Tetragonal Co2STe from first principles

Co2STe was modelled from Cu2STe (P-4m2) by replacing Cu by Co.

How was it computed?
The geometry is from r2SCAN (our DFT code, 500 eV cutoff) under symmetry constraints. Values from the hybrid HSE06 (our DFT code), PBEsol (our DFT code) and the machine-learned potential PET-OMat-S follow a separate relaxation.

Computing times, on virtual CPUs of a shared AMD EPYC server
Method | k-points | One run
r2SCAN (our DFT code) | 10×10×7 | 51 s on 1 CPU
r2SCAN (VASP) | 10×10×7 | not given
PBEsol (our DFT code) | 10×10×7 | 37 s on 1 CPU
r2SCAN-L (VASP) | 10×10×7 | not given
SCAN (VASP) | 10×10×7 | not given
HSE06 (our DFT code) | 10×10×7 | 80 s on 4 CPUs
PET-OMat-S | n/a | under 1 s on 1 CPU
PBEsol+DMFT (w2dynamics) | 12×12×10 | not given
One run is the wall time to compute the 4-atom cell from scratch, at fixed geometry with those k-points, plus any analysis of its bands, orbitals and charges, which differs between methods. DMFT's k-points and times are for primitive cells, which can have fewer atoms, and one run covers its bands and all the iterations of its loop.

The cell's proportions changed by 25% as it relaxed. A machine-learned potential finds that this structure, once disturbed, distorts and gains at least 19 meV per atom. The properties listed below are for a state with no moment on Co. The formation energy's elemental references include the S8 molecule. The Fermi velocity is from interpolated bands, which at times puts it 10 to 20% too low. HSE06 tends to make a metal's bands too wide and its moments too large, so a GGA is often nearer to measurement. The density of states is a broadened average over interpolated bands, and can be 20% or more from the value at the Fermi level itself.

Where are the atoms?
The crystal is tetragonal, P-4m2 (No. 115), with a = 3.874 Å, c = 4.670 Å. Its sites are S 1c (1/2, 1/2, 1/2); Co 2g (0, 1/2, 0.335); Te 1a (0, 0, 0).

What is known of its stability?
At 0 K, r2SCAN finds no imaginary vibration at the zone centre, though PBEsol finds it unstable against strain.

What does the calculation predict?
Property | Method and value
Formation energy (eV/atom) | r2SCAN gives −0.133, HSE06 gives 0.020, PBEsol gives −0.234, PET-OMat-S gives −0.189
Volume per atom (Å³) | r2SCAN gives 17.52, HSE06 gives 17.26, PBEsol gives 17.07, PET-OMat-S gives 18.06
Density of states at E_F (states/eV per atom) | r2SCAN gives 0.73, HSE06 gives 0.44, PBEsol gives 0.71
Highest phonon at Γ (cm⁻¹) | r2SCAN gives 486, HSE06 gives 513, PBEsol gives 503, PET-OMat-S gives 468
Mean Fermi velocity (10⁵ m/s) | r2SCAN gives 3.1, HSE06 gives 2.7, PBEsol gives 3.3

It has no band gap in r2SCAN, and the states at the Fermi level are mainly Co d. It has none in HSE06 either. Dynamical mean-field theory (PBEsol+DMFT in w2dynamics; U = 7.3 eV and J = 0.88 eV on Co d; a static U of 3 eV on S p and 2 eV on Te p) describes the paramagnet at 600 K. Such results depend on U and J, and some true Mott insulators stay metals. The paramagnet is a Fermi liquid. It has a mass enhancement of 1.5 and no large unscreened d moment.